Relaxed structures: ZrVP

Films of ZrVP with (001) faces were cut to different thicknesses. Each has the bulk's composition, and bare surfaces. The in-plane lattice was held at the bulk's, and all atoms relaxed.

ZrVP (Pnma), relaxed in PBEsol:
{"group": "Pnma", "cell": {"a": 6.567, "b": 3.478, "c": 7.825}, "sites": [["P", "4c", 0.2376, 0.75, 0.6364], ["V", "4c", 0.129, 0.25, 0.442], ["Zr", "4c", 0.0384, 0.25, 0.8303]]}

The (001) surface of ZrVP (Pnma), 3.9 Å film, relaxed in PBEsol:
6
Lattice="6.5667 0 0 0 3.4781 0 0 0 15.6545" pbc="T T F"
Zr 3.01 2.609 6.579
P 4.965 0.87 6.808
V 0.835 0.87 7.41
V 5.732 2.609 8.244
P 1.601 2.609 8.846
Zr 3.556 0.87 9.075

The (001) surface of ZrVP (Pnma), 7.8 Å film, relaxed in PBEsol:
12
Lattice="6.5667 0 0 0 3.4781 0 0 0 19.5668" pbc="T T F"
Zr 3 2.609 6.594
P 4.973 0.87 6.806
V 0.848 0.87 7.408
V 5.743 2.609 8.257
P 1.587 2.609 8.882
Zr 3.55 0.87 9.172
Zr 0.266 0.87 10.394
P 4.87 2.609 10.684
V 2.46 2.609 11.31
V 4.131 0.87 12.159
P 1.689 0.87 12.761
Zr 6.283 2.609 12.973

The (001) surface of ZrVP (Pnma), 11.7 Å film, relaxed in PBEsol:
18
Lattice="6.5667 0 0 0 3.4781 0 0 0 23.4791" pbc="T T F"
Zr 2.975 2.609 6.594
P 4.946 0.87 6.798
V 0.812 0.87 7.403
V 5.713 2.609 8.262
P 1.558 2.609 8.87
Zr 3.519 0.87 9.153
Zr 0.26 0.87 10.402
P 4.842 2.609 10.664
V 2.435 2.609 11.291
V 4.132 0.87 12.188
P 1.725 0.87 12.815
Zr 6.307 2.609 13.078
Zr 3.048 2.609 14.326
P 5.009 0.87 14.609
V 0.854 0.87 15.217
V 5.755 2.609 16.076
P 1.62 2.609 16.681
Zr 3.592 0.87 16.885

The (001) surface of ZrVP (Pnma), 15.6 Å film, relaxed in PBEsol:
24
Lattice="6.5667 0 0 0 3.4781 0 0 0 27.3914" pbc="T T F"
Zr 2.991 2.609 6.592
P 4.963 0.87 6.796
V 0.827 0.87 7.402
V 5.728 2.609 8.261
P 1.572 2.609 8.868
Zr 3.534 0.87 9.154
Zr 0.273 0.87 10.402
P 4.853 2.609 10.659
V 2.45 2.609 11.287
V 4.145 0.87 12.192
P 1.736 0.87 12.805
Zr 6.328 2.609 13.066
Zr 3.044 2.609 14.326
P 5.019 0.87 14.587
V 0.862 0.87 15.199
V 5.734 2.609 16.104
P 1.57 2.609 16.732
Zr 3.556 0.87 16.99
Zr 0.251 0.87 18.238
P 4.855 2.609 18.524
V 2.445 2.609 19.131
V 4.11 0.87 19.989
P 1.68 0.87 20.596
Zr 6.275 2.609 20.8
